Relaxed structures: Ba2Sn3

Biaxial strain was applied to Ba2Sn3 in the (010) plane. Positive strain is tensile. The atoms and the rest of the lattice relaxed, so that the only stress is the imposed one.

Ba2Sn3 (Immm), unstable to distortion according to a learned potential, relaxed in PBEsol (VASP):
{"group": "Immm", "cell": {"a": 5.033, "b": 6.537, "c": 10.504}, "sites": [["Ba", "4j", 0, 0.5, 0.2964], ["Sn", "2c", 0, 0, 0.5], ["Sn", "4g", 0, 0.2307, 0]]}

Ba2Sn3 (Immm), -0.8% biaxial strain in the (010) plane, relaxed in PBEsol (VASP):
{"group": "Immm", "cell": {"a": 4.994, "b": 6.582, "c": 10.42}, "sites": [["Ba", "4j", 0, 0.5, 0.2956], ["Sn", "2c", 0, 0, 0.5], ["Sn", "4g", 0, 0.2295, 0]]}

Ba2Sn3 (Immm), +0.8% biaxial strain in the (010) plane, relaxed in PBEsol (VASP):
{"group": "Immm", "cell": {"a": 5.074, "b": 6.493, "c": 10.588}, "sites": [["Ba", "4j", 0, 0.5, 0.2972], ["Sn", "2c", 0, 0, 0.5], ["Sn", "4g", 0, 0.2319, 0]]}

Ba2Sn3 (Immm), +1.6% biaxial strain in the (010) plane, relaxed in PBEsol (VASP):
{"group": "Immm", "cell": {"a": 5.114, "b": 6.455, "c": 10.672}, "sites": [["Ba", "4j", 0, 0.5, 0.298], ["Sn", "2c", 0, 0, 0.5], ["Sn", "4g", 0, 0.2331, 0]]}

Ba2Sn3 (Immm), +1.6% biaxial strain in the (010) plane, other dimensions held, relaxed in PBEsol (VASP):
{"group": "Immm", "cell": {"a": 5.114, "b": 6.535, "c": 10.672}, "sites": [["Ba", "4i", 0, 0, 0.2028], ["Sn", "2d", 0, 0.5, 0], ["Sn", "4h", 0, 0.2683, 0.5]]}
